Tetragonal ZrIrZn5 from first principles

This crystal was derived from ZrCoZn5 (P4/mmm) by replacing Co by Ir.

Method
VASP relaxed the cell in r2SCAN, with PBE PAW potentials (Zn, Zr_sv, Ir), a 450 eV cutoff, Gaussian smearing of 0.1 eV. That geometry also served for the hybrid HSE06 (VASP). A copy was also relaxed with PBEsol (VASP) and the machine-learned potential PET-OMat-S.

Computing times, on virtual CPUs of a shared Intel Xeon server
Method | k-points | One run
r2SCAN (VASP) | 10×10×7 | not given
r2SCAN (GPAW) | 10×10×7 | 5.3 min on 8 CPUs
PBEsol (VASP) | 10×10×7 | not given
LAK (VASP) | 10×10×7 | not given
TM (VASP) | 10×10×7 | not given
HSE06 (VASP) | 8×8×6 | not given
PET-OMat-S | n/a | under 1 s on 1 CPU
One run is the wall time to compute the 7-atom cell from scratch, at fixed geometry with those k-points, plus any analysis of its bands, orbitals and charges, which differs between methods. HSE06 (VASP) takes its exact exchange from every second k-point along each axis.

HSE06 tends to make a metal's bands too wide and its moments too large, so a GGA is often nearer to measurement. The density of states is a broadened average over interpolated bands, and can be 20% or more from the value at the Fermi level itself.

Properties
Formation energy (eV/atom): r2SCAN gives −0.304, PBEsol gives −0.243, PET-OMat-S gives −0.264
Volume per atom (Å³): r2SCAN gives 16.65, PBEsol gives 16.37, PET-OMat-S gives 17.18
Bulk modulus (GPa): PET-OMat-S gives 103
Density of states at E_F (states/eV per atom): r2SCAN gives 0.32, HSE06 gives 0.20, PBEsol gives 0.38

It has no band gap in r2SCAN, and the states at the Fermi level are mainly Zr d, Zn p and Ir d. It has none in HSE06 either.

Stability
At 0 K, PET-OMat-S finds it unstable, with imaginary vibration in a supercell of 56 atoms (down to 46i cm⁻¹).

Structure
The crystal is tetragonal (P4/mmm). Its primitive cell in POSCAR format:
ZrIrZn5
1.0
-4.4053 0 0
0 -4.4053 0
0 0 6.0058
Ir Zn Zr
1 5 1
Direct
0 0 0.5
0.5 0.5 0
0 0.5 0.2869
0 0.5 0.7131
0.5 0 0.2869
0.5 0 0.7131
0 0 0